Relaxed structures: In3PSb2

Films of In3PSb2 with (11-20) faces were cut to different thicknesses. Each has the bulk's composition, and bare surfaces. Indices refer to the conventional cell of the ordered crystal (P3m1). On the cubic axes of the simpler crystal in which P and Sb aren't told apart, (11-20) is of the type {110}. The in-plane lattice was held at the bulk's, and all atoms relaxed.

The (11-20) surface of In3PSb2 (P3m1), 4.5 Å film, relaxed in PBEsol (VASP):
12
Lattice="10.9566 0 0 0 7.7238 0 0 0 15.2298" pbc="T T F"
Sb 6.303 6.706 6.049
Sb 2.558 3.99 6.081
P 9.888 1.486 6.521
In 3.789 6.243 7.246
In 0.055 3.608 7.321
In 7.539 1.139 7.37
In 7.539 5 7.859
In 0.055 7.47 7.908
In 3.789 2.381 7.984
P 9.888 5.348 8.708
Sb 2.558 0.128 9.149
Sb 6.303 2.844 9.181

The (11-20) surface of In3PSb2 (P3m1), 6.7 Å film, relaxed in PBEsol (VASP):
18
Lattice="10.9566 0 0 0 7.7238 0 0 0 17.4597" pbc="T T F"
Sb 2.628 3.786 6.115
Sb 6.557 6.346 6.124
P 10.042 1.343 6.493
In 3.831 6.217 6.847
In 7.571 1.107 6.915
In 10.924 3.669 7.034
Sb 2.578 0.171 8.73
In 10.674 0.184 8.73
Sb 6.251 2.811 8.73
In 3.387 2.898 8.73
In 7.335 5.439 8.73
P 9.931 5.351 8.73
In 10.924 3.669 10.425
In 7.571 1.107 10.545
In 3.831 6.217 10.613
P 10.042 1.343 10.967
Sb 2.628 3.786 11.345
Sb 6.557 6.346 11.336

The (11-20) surface of In3PSb2 (P3m1), 8.9 Å film, relaxed in PBEsol (VASP):
24
Lattice="10.9566 0 0 0 7.7238 0 0 0 19.6895" pbc="T T F"
Sb 2.601 3.809 6.042
Sb 6.516 6.39 6.02
P 10.074 1.337 6.573
In 3.848 6.158 6.947
In 7.619 1.034 7.037
In 0.045 3.624 7.235
In 3.539 2.738 8.488
In 7.377 5.318 8.503
In 10.716 0.09 8.708
Sb 2.6 0.101 8.819
Sb 6.347 2.722 8.832
P 9.936 5.296 8.836
P 9.936 1.434 10.854
Sb 2.6 3.963 10.87
Sb 6.347 6.584 10.858
In 10.716 3.952 10.982
In 7.377 1.456 11.187
In 3.539 6.6 11.202
In 0.045 7.486 12.454
In 3.848 2.296 12.742
In 7.619 4.896 12.653
P 10.074 5.199 13.116
Sb 2.601 7.671 13.648
Sb 6.516 2.528 13.669
